Relaxed structures: Rb3NaMo2O8

In Rb3NaMo2O8, one Mo atom in 6 was replaced by Ta or W. All runs used one cell of 42 atoms, in which the atoms and the lattice relaxed.

Rb3NaMo2O8 (P-3m1), relaxed in r2SCAN:
{"group": "P-3m1", "cell": {"a": 6.128, "c": 7.887}, "sites": [["Mo", "2d", "1/3", "2/3", 0.777], ["Na", "1b", 0, 0, 0.5], ["O", "2d", "1/3", "2/3", 0.9995], ["O", "6i", 0.1774, 0.3548, 0.6956], ["Rb", "1a", 0, 0, 0], ["Rb", "2d", "1/3", "2/3", 0.342]]}

Rb3NaMo2O8 (P-3m1), relaxed in PBEsol:
{"group": "P-3m1", "cell": {"a": 6.12, "c": 7.861}, "sites": [["Mo", "2d", "1/3", "2/3", 0.2223], ["Na", "1b", 0, 0, 0.5], ["O", "2d", "1/3", "2/3", 0.999], ["O", "6i", 0.177, 0.354, 0.3037], ["Rb", "1a", 0, 0, 0], ["Rb", "2d", "1/3", "2/3", 0.6591]]}

Ta substituting for Mo in Rb3NaMo2O8 (P-3m1), 1 in 6, spin-polarized, relaxed in r2SCAN:
{"group": "R3", "cell": {"a": 10.635, "c": 23.749}, "sites": [["Mo", "3a", 0, 0, 0.0732], ["Mo", "3a", 0, 0, 0.7415], ["Mo", "9b", 0.0031, 0.3357, 0.9259], ["Na", "9b", 0.0006, 0.6672, 0.4998], ["O", "3a", 0, 0, 0.3292], ["O", "3a", 0, 0, 0.6675], ["O", "3a", 0, 0, 0.9993], ["O", "9b", 0.0009, 0.8394, 0.4368], ["O", "9b", 0.0011, 0.4897, 0.8981], ["O", "9b", 0.0018, 0.8453, 0.7685], ["O", "9b", 0.0092, 0.3412, 0.9999], ["O", "9b", 0.1547, 0.3336, 0.5676], ["O", "9b", 0.1565, 0.3338, 0.8976], ["O", "9b", 0.1568, 0.1542, 0.1003], ["Rb", "3a", 0, 0, 0.216], ["Rb", "3a", 0, 0, 0.554], ["Rb", "3a", 0, 0, 0.886], ["Rb", "9b", 0.0004, 0.665, 0.3332], ["Rb", "9b", 0.0007, 0.334, 0.7808], ["Ta", "3a", 0, 0, 0.4077]]}

Ta substituting for Mo in Rb3NaMo2O8 (P-3m1), 1 in 6, spin-polarized, relaxed in PBEsol:
{"group": "R3", "cell": {"a": 10.622, "c": 23.663}, "sites": [["Mo", "3a", 0, 0, 0.4078], ["Mo", "3a", 0, 0, 0.7397], ["Mo", "9b", 0.0032, 0.3357, 0.5928], ["Na", "9b", 0.0003, 0.666, 0.8331], ["O", "3a", 0, 0, 0.3335], ["O", "3a", 0, 0, 0.6655], ["O", "3a", 0, 0, 0.9953], ["O", "9b", 0.0002, 0.4899, 0.2308], ["O", "9b", 0.0007, 0.4895, 0.5648], ["O", "9b", 0.0016, 0.8394, 0.1033], ["O", "9b", 0.0018, 0.8449, 0.4348], ["O", "9b", 0.0116, 0.343, 0.6671], ["O", "9b", 0.1557, 0.3337, 0.2353], ["O", "9b", 0.1572, 0.1546, 0.7668], ["Rb", "3a", 0, 0, 0.2206], ["Rb", "3a", 0, 0, 0.553], ["Rb", "3a", 0, 0, 0.8832], ["Rb", "9b", 0.0002, 0.6674, 0.9999], ["Rb", "9b", 0.001, 0.3341, 0.4471], ["Ta", "3a", 0, 0, 0.074]]}

W substituting for Mo in Rb3NaMo2O8 (P-3m1), 1 in 6, relaxed in r2SCAN:
{"group": "R3", "cell": {"a": 10.62, "c": 23.671}, "sites": [["Mo", "3a", 0, 0, 0.4078], ["Mo", "3a", 0, 0, 0.7409], ["Mo", "9b", 0.0004, 0.3336, 0.5924], ["Na", "9b", 0, 0.6672, 0.1666], ["O", "3a", 0, 0, 0.3337], ["O", "3a", 0, 0, 0.6668], ["O", "3a", 0, 0, 0.9994], ["O", "9b", 0, 0.4891, 0.8989], ["O", "9b", 0.0001, 0.4892, 0.2317], ["O", "9b", 0.0001, 0.8442, 0.4349], ["O", "9b", 0.0001, 0.8434, 0.1015], ["O", "9b", 0.0012, 0.3342, 0.6665], ["O", "9b", 0.1559, 0.3334, 0.8985], ["O", "9b", 0.1559, 0.1558, 0.768], ["Rb", "3a", 0, 0, 0.2199], ["Rb", "3a", 0, 0, 0.5527], ["Rb", "3a", 0, 0, 0.8857], ["Rb", "9b", 0.0002, 0.6668, 0.3332], ["Rb", "9b", 0.0012, 0.3334, 0.4474], ["W", "3a", 0, 0, 0.0742]]}

W substituting for Mo in Rb3NaMo2O8 (P-3m1), 1 in 6, relaxed in PBEsol:
{"group": "R3", "cell": {"a": 10.608, "c": 23.591}, "sites": [["Mo", "3a", 0, 0, 0.4076], ["Mo", "3a", 0, 0, 0.7407], ["Mo", "9b", 0.0004, 0.3336, 0.5926], ["Na", "9b", 0.0001, 0.6672, 0.1666], ["O", "3a", 0, 0, 0.3332], ["O", "3a", 0, 0, 0.6662], ["O", "3a", 0, 0, 0.9989], ["O", "9b", 0, 0.4896, 0.8992], ["O", "9b", 0.0001, 0.4896, 0.2318], ["O", "9b", 0.0002, 0.8438, 0.4347], ["O", "9b", 0.0002, 0.8428, 0.1012], ["O", "9b", 0.0017, 0.3345, 0.667], ["O", "9b", 0.1563, 0.3335, 0.8987], ["O", "9b", 0.1564, 0.1561, 0.7678], ["Rb", "3a", 0, 0, 0.2203], ["Rb", "3a", 0, 0, 0.5531], ["Rb", "3a", 0, 0, 0.8861], ["Rb", "9b", 0.0001, 0.6665, 0.3332], ["Rb", "9b", 0.0015, 0.3335, 0.4471], ["W", "3a", 0, 0, 0.0739]]}
